Relaxed structures: Mg2PbS3

Biaxial strain was applied to Mg2PbS3 in the (0001) plane. Positive strain is tensile. Indices refer to the conventional cell of the ordered crystal (P-3m1). The atoms and the rest of the lattice relaxed, so that the only stress is the imposed one.

Mg2PbS3 (P-3m1), relaxed in PBEsol+D3(BJ) (Quantum ESPRESSO):
{"group": "P-3m1", "cell": {"a": 3.758, "c": 9.482}, "sites": [["Mg", "2d", "1/3", "2/3", 0.3474], ["Pb", "1a", 0, 0, 0], ["S", "1b", 0, 0, 0.5], ["S", "2d", "1/3", "2/3", 0.7994]]}

Mg2PbS3 (P-3m1), -1% biaxial strain in the (0001) plane, relaxed in r2SCAN (VASP):
{"group": "P-3m1", "cell": {"a": 3.789, "c": 9.725}, "sites": [["Mg", "2d", "1/3", "2/3", 0.3477], ["Pb", "1a", 0, 0, 0], ["S", "1b", 0, 0, 0.5], ["S", "2d", "1/3", "2/3", 0.7986]]}

Mg2PbS3 (P-3m1), -1% biaxial strain in the (0001) plane, relaxed in PBEsol (VASP):
{"group": "P-3m1", "cell": {"a": 3.771, "c": 9.652}, "sites": [["Mg", "2d", "1/3", "2/3", 0.3472], ["Pb", "1a", 0, 0, 0], ["S", "1b", 0, 0, 0.5], ["S", "2d", "1/3", "2/3", 0.7997]]}

Mg2PbS3 (P-3m1), -1% biaxial strain in the (0001) plane, relaxed in PBEsol+D3(BJ) (Quantum ESPRESSO):
{"group": "P-3m1", "cell": {"a": 3.721, "c": 9.555}, "sites": [["Mg", "2d", "1/3", "2/3", 0.3477], ["Pb", "1a", 0, 0, 0], ["S", "1b", 0, 0, 0.5], ["S", "2d", "1/3", "2/3", 0.7992]]}

Mg2PbS3 (P-3m1), +1% biaxial strain in the (0001) plane, relaxed in r2SCAN (VASP):
{"group": "P-3m1", "cell": {"a": 3.866, "c": 9.596}, "sites": [["Mg", "2d", "1/3", "2/3", 0.3472], ["Pb", "1a", 0, 0, 0], ["S", "1b", 0, 0, 0.5], ["S", "2d", "1/3", "2/3", 0.7991]]}

Mg2PbS3 (P-3m1), +1% biaxial strain in the (0001) plane, relaxed in PBEsol (VASP):
{"group": "P-3m1", "cell": {"a": 3.847, "c": 9.509}, "sites": [["Mg", "2d", "1/3", "2/3", 0.3467], ["Pb", "1a", 0, 0, 0], ["S", "1b", 0, 0, 0.5], ["S", "2d", "1/3", "2/3", 0.8002]]}

Mg2PbS3 (P-3m1), +1% biaxial strain in the (0001) plane, relaxed in PBEsol+D3(BJ) (Quantum ESPRESSO):
{"group": "P-3m1", "cell": {"a": 3.796, "c": 9.408}, "sites": [["Mg", "2d", "1/3", "2/3", 0.3472], ["Pb", "1a", 0, 0, 0], ["S", "1b", 0, 0, 0.5], ["S", "2d", "1/3", "2/3", 0.7997]]}

Mg2PbS3 (P-3m1), +2% biaxial strain in the (0001) plane, relaxed in r2SCAN (VASP):
{"group": "P-3m1", "cell": {"a": 3.904, "c": 9.531}, "sites": [["Mg", "2d", "1/3", "2/3", 0.3469], ["Pb", "1a", 0, 0, 0], ["S", "1b", 0, 0, 0.5], ["S", "2d", "1/3", "2/3", 0.7994]]}

Mg2PbS3 (P-3m1), +2% biaxial strain in the (0001) plane, relaxed in PBEsol (VASP):
{"group": "P-3m1", "cell": {"a": 3.885, "c": 9.437}, "sites": [["Mg", "2d", "1/3", "2/3", 0.3464], ["Pb", "1a", 0, 0, 0], ["S", "1b", 0, 0, 0.5], ["S", "2d", "1/3", "2/3", 0.8004]]}

Mg2PbS3 (P-3m1), +2% biaxial strain in the (0001) plane, relaxed in PBEsol+D3(BJ) (Quantum ESPRESSO):
{"group": "P-3m1", "cell": {"a": 3.834, "c": 9.334}, "sites": [["Mg", "2d", "1/3", "2/3", 0.3469], ["Pb", "1a", 0, 0, 0], ["S", "1b", 0, 0, 0.5], ["S", "2d", "1/3", "2/3", 0.7999]]}

Mg2PbS3 (P-3m1), +2% biaxial strain in the (0001) plane, other dimensions held, relaxed in r2SCAN (VASP):
{"group": "P-3m1", "cell": {"a": 3.904, "c": 9.661}, "sites": [["Mg", "2d", "1/3", "2/3", 0.3469], ["Pb", "1a", 0, 0, 0], ["S", "1b", 0, 0, 0.5], ["S", "2d", "1/3", "2/3", 0.7997]]}

Mg2PbS3 (P-3m1), +2% biaxial strain in the (0001) plane, other dimensions held, relaxed in PBEsol (VASP):
{"group": "P-3m1", "cell": {"a": 3.885, "c": 9.581}, "sites": [["Mg", "2d", "1/3", "2/3", 0.3463], ["Pb", "1a", 0, 0, 0], ["S", "1b", 0, 0, 0.5], ["S", "2d", "1/3", "2/3", 0.8008]]}

Mg2PbS3 (P-3m1), +2% biaxial strain in the (0001) plane, other dimensions held, relaxed in PBEsol+D3(BJ) (Quantum ESPRESSO):
{"group": "P-3m1", "cell": {"a": 3.834, "c": 9.482}, "sites": [["Mg", "2d", "1/3", "2/3", 0.3468], ["Pb", "1a", 0, 0, 0], ["S", "1b", 0, 0, 0.5], ["S", "2d", "1/3", "2/3", 0.8003]]}
